Relaxed structures: CsUAgSe3

One point defect at a time was put into CsUAgSe3: Ag-on-Se antisite (4-fold site); U vacancy. The perfect cell has 36 atoms. In each cell the atoms and the lattice relaxed.

CsUAgSe3 (Cmcm), spin-polarized, relaxed in PBEsol:
{"group": "Cmcm", "cell": {"a": 4.169, "b": 15.693, "c": 10.667}, "sites": [["Ag", "4c", 0, 0.4599, 0.25], ["Cs", "4c", 0, 0.2547, 0.75], ["Se", "4c", 0, 0.0609, 0.25], ["Se", "8f", 0, 0.3805, 0.0394], ["U", "4a", 0, 0, 0]]}

A neutral U vacancy in CsUAgSe3 (Cmcm), 36-atom cell, spin-polarized, relaxed in PBEsol:
{"group": "C2/m", "cell": {"a": 15.577, "b": 12.675, "c": 10.594, "beta": 90.05}, "sites": [["Ag", "4i", 0.0385, 0.5, 0.7487], ["Ag", "8j", 0.0364, 0.1674, 0.7542], ["Cs", "4i", 0.2427, 0, 0.7708], ["Cs", "8j", 0.2409, 0.1625, 0.2484], ["Se", "4i", 0.0579, 0, 0.2629], ["Se", "4i", 0.1165, 0.5, 0.9603], ["Se", "4i", 0.1177, 0.5, 0.5369], ["Se", "8j", 0.0627, 0.336, 0.2507], ["Se", "8j", 0.1167, 0.1681, 0.54], ["Se", "8j", 0.1232, 0.1946, 0.9572], ["U", "2c", 0, 0, 0.5], ["U", "4g", 0, 0.3325, 0], ["U", "4h", 0, 0.333, 0.5]]}
